Crystal record: YLu5Ru4Ni2 (I4/mmm)

YLu5Ru4Ni2 was built from Y3Ru2Ni (P4/mmm) by replacing 83.3% of the Y by Lu in an ordered pattern.

Structure relaxed by r2SCAN in a DFT program. Relaxed separately: the hybrid HSE06 and PBEsol.

Computing times, on virtual CPUs of a shared AMD EPYC server
Method | k-points | One run
r2SCAN | 7×7×7 | 2.2 min on 1 CPU
PBEsol | 7×7×7 | 83 s on 1 CPU
HSE06 | 7×7×7 | 86 s on 16 CPUs
HISS | 7×7×7 | 79 s on 16 CPUs
One run is the wall time to compute the 12-atom cell from scratch, at fixed geometry with those k-points, plus any analysis of its bands, orbitals and charges, which differs between methods.

The properties listed below are for a state with no moment on Ni. HSE06 tends to make a metal's bands too wide and its moments too large, so a GGA is often nearer to measurement. The density of states is a broadened average over interpolated bands, and can be 20% or more from the value at the Fermi level itself.

The crystal is tetragonal (I4/mmm). Its primitive cell in extended XYZ format, in Å:
12
Lattice="-3.3374 3.3374 0 -3.3374 -3.3374 0 3.3374 0 9.8098" pbc="T T T"
Ni -1.669 -1.669 4.905
Ni -1.669 1.669 4.905
Lu 0 0 0
Lu 0 0 3.271
Lu -3.337 0 3.289
Lu 0 0 6.521
Lu -3.337 0 6.539
Y -3.337 0 0
Ru -1.669 -1.669 1.728
Ru -1.669 1.669 1.728
Ru -1.669 -1.669 8.082
Ru -1.669 1.669 8.082

Property | Method and value
Formation energy (eV/atom) | r2SCAN gives −0.476, HSE06 gives −0.548, PBEsol gives −0.409
Volume per atom (Å³) | r2SCAN gives 18.21, HSE06 gives 18.44, PBEsol gives 17.74
Bulk modulus (GPa) | r2SCAN gives 120, PBEsol gives 125
Density of states within 0.4 eV of E_F (states/eV per atom) | r2SCAN gives 0.49, HSE06 gives 0.36, PBEsol gives 0.55
Shear modulus (GPa) | r2SCAN gives 56, PBEsol gives 57
Debye temperature from elasticity (K) | r2SCAN gives 282, PBEsol gives 283

It has no band gap in r2SCAN. It has none in HSE06 or HISS either.

At 0 K, PBEsol finds no imaginary vibration at the zone centre. Its r2SCAN energy of mixing from Y3Ru2Ni and Lu3Ru2Ni in the P4/mmm structure is +4 meV/atom.